Relaxed structures: MgPd4As2

One point defect at a time was put into MgPd4As2: Mg vacancy (12-fold site); Pd interstitial. The perfect cell has 28 atoms. Its lattice was held, and the atoms relaxed.

MgPd4As2 (P1), relaxed in PBEsol:
28
Lattice="3.0826 -3.178 6.0161 -3.1121 3.7122 6.0205 -4.368 -6.9243 0.0162" pbc="T T T"
Pd -2.657 -4.14 1.044
As -0.908 -2.349 1.789
Pd -4.24 -6.084 2.589
Mg -3.797 -3.52 3.261
Pd -1.156 -4.176 3.573
Pd -1.655 -1.266 3.96
As -3.338 -7.752 4.173
As -4.251 -0.845 4.167
Pd -3.609 -5.367 5.282
As -0.818 -5.8 5.408
As -1.731 1.107 5.403
Pd -4.931 -2.783 5.524
Pd 0.35 -2.766 5.513
Mg -7.475 -3.216 6.028
Mg -2.193 -3.199 6.018
Pd -2.199 -7.66 6.407
Pd -3.112 -0.753 6.401
Pd -0.488 -0.41 7.054
Pd -5.585 -4.601 7.612
Pd -0.304 -4.584 7.602
As -3.107 -5.544 7.815
As -4.492 -2.378 7.97
As 0.789 -2.361 7.96
Pd -2.071 -2.354 8.599
Mg -1.628 0.209 9.271
Pd -3.355 -7.371 9.599
Pd -3.853 -4.461 9.986
Pd -1.44 -1.637 11.292

A neutral Mg vacancy (12-fold site) in MgPd4As2 (P1), 28-atom cell, relaxed in PBEsol:
27
Lattice="3.0826 -3.178 6.0161 -3.1121 3.7122 6.0205 -4.368 -6.9243 0.0162" pbc="T T T"
Pd -2.652 -3.988 1.121
As -0.877 -2.26 1.836
Pd -4.039 -6.123 2.507
Mg -3.84 -3.502 3.345
Pd -1.147 -4.149 3.547
Pd -1.605 -1.198 4.039
As -3.314 -7.805 4.184
Pd -3.691 -5.418 5.278
As -1.82 1.115 5.415
As -0.772 -5.718 5.451
Pd 0.334 -2.829 5.51
Pd -5.167 -2.709 5.538
Mg -2.255 -3.205 6.039
Pd -2.085 -7.761 6.308
Pd -3.149 -0.756 6.428
Pd -0.474 -0.524 7.036
Pd -5.555 -4.697 7.531
Pd -0.319 -4.468 7.721
As -3.096 -5.647 7.77
As -4.613 -2.378 7.949
As 1.017 -2.365 7.853
Pd -2.215 -2.344 8.641
Mg -1.543 0.199 9.305
Pd -3.346 -7.443 9.567
Pd -3.871 -4.45 9.837
As -1.222 -3.989 10.204
Pd -1.378 -1.61 11.327

A neutral Pd interstitial in MgPd4As2 (P1), 28-atom cell, relaxed in PBEsol:
29
Lattice="3.0826 -3.178 6.0161 -3.1121 3.7122 6.0205 -4.368 -6.9243 0.0162" pbc="T T T"
Pd -2.977 -4.429 1.01
As -0.681 -2.066 1.595
Pd -4.681 -6.098 2.827
Pd -0.864 -3.965 3.24
Mg -3.602 -3.728 3.424
Pd -1.722 -1.447 3.924
As -4.233 -0.911 4.175
Pd -2.354 -5.953 4.346
As 0.823 -1.131 4.293
As -1.729 0.934 4.967
As -0.217 -5.68 5.409
Pd 0.457 -3.174 5.505
Pd -4.892 -2.761 5.57
Mg -1.258 -9.86 5.949
Mg -2.185 -3.37 5.948
Pd -4.194 -5.269 6.2
Pd -0.827 -0.935 6.435
Pd -3.425 -0.544 6.494
Pd -2.514 -7.582 6.62
Pd -0.186 -4.76 7.723
As -2.585 -5.418 7.938
Pd -5.924 -4.107 7.924
As 0.499 -2.276 7.941
As -4.338 -2.323 8.001
Pd -1.957 -2.411 8.516
Mg -1.342 0.305 8.796
Pd -3.231 -7.141 9.554
Pd -3.772 -4.397 9.888
Pd -0.986 -1.514 10.928
